Computed properties of K2SrNi2S4 (C2/m)

K2SrNi2S4 was built from K2SrZn2S4 (C2/m) by replacing Zn by Cd, then replacing Cd by Ni.

How was it computed?
Structure relaxed by PBEsol in our DFT code. Also run on that structure: r2SCAN (Quantum ESPRESSO). Relaxed separately: the machine-learned potential MACE-MPA-0.

Computing times, on virtual CPUs of a shared Intel Xeon server
Method | k-points | One run
PBEsol (our DFT code) | 8×5×8 | 3.2 min on 2 CPUs
r2SCAN (Quantum ESPRESSO) | 8×5×8 | not given
HSE06 (our DFT code) | 8×5×8 | 5.2 min on 16 CPUs
MACE-MPA-0 | n/a | under 1 s on 1 CPU
PBEsol+DMFT (w2dynamics) | 10×10×6 | not given
One run is the wall time to compute the 9-atom cell from scratch, at fixed geometry with those k-points, plus any analysis of its bands, orbitals and charges, which differs between methods. DMFT's k-points and times are for primitive cells, which can have fewer atoms, and one run covers its bands and all the iterations of its loop.

The formation energy's elemental references include the S8 molecule. The spins were started parallel, and another order may lie lower.

Where are the atoms?
The crystal is monoclinic (C2/m). Its primitive cell in JSON:
{"lattice_angstrom": [[0.0, 3.8603, 0.0], [-3.3739, 0.0, 7.2657], [7.7291, -1.9301, -0.2583]], "species": ["S", "S", "S", "S", "K", "K", "Ni", "Ni", "Sr"], "fractional": [[0.2128, 0.1349, 0.4256], [0.7872, 0.8651, 0.5744], [0.4744, 0.2425, 0.9487], [0.5256, 0.7575, 0.0513], [0.1205, 0.5752, 0.241], [0.8795, 0.4248, 0.759], [0.319, 0.023, 0.638], [0.681, 0.977, 0.362], [0.0, 0.0, 0.0]]}

What does the calculation predict?
Property | PBEsol | MACE-MPA-0 | r2SCAN
Formation energy (eV/atom) | −0.988 | −0.961 | n/a
Spin moment per atom (μB) | 0.25 | n/a | 0.41
Volume per atom (Å³) | 23.71 | 25.09 | n/a
Bulk modulus (GPa) | n/a | 15 | n/a

It has no band gap in PBEsol, and the states at the Fermi level are mainly Ni d and S p. Dynamical mean-field theory (PBEsol+DMFT in w2dynamics; U = 8.5 eV and J = 0.93 eV on Ni d; a static U of 3 eV on S p) describes the paramagnet at 600 K. Such results depend on U and J, and some true Mott insulators stay metals. The paramagnet is a Fermi liquid. It has a mass enhancement of 1.6 and no large unscreened d moment.

What is known of its stability?
At 0 K, MACE-MPA-0 finds no imaginary vibration in a supercell of 18 atoms.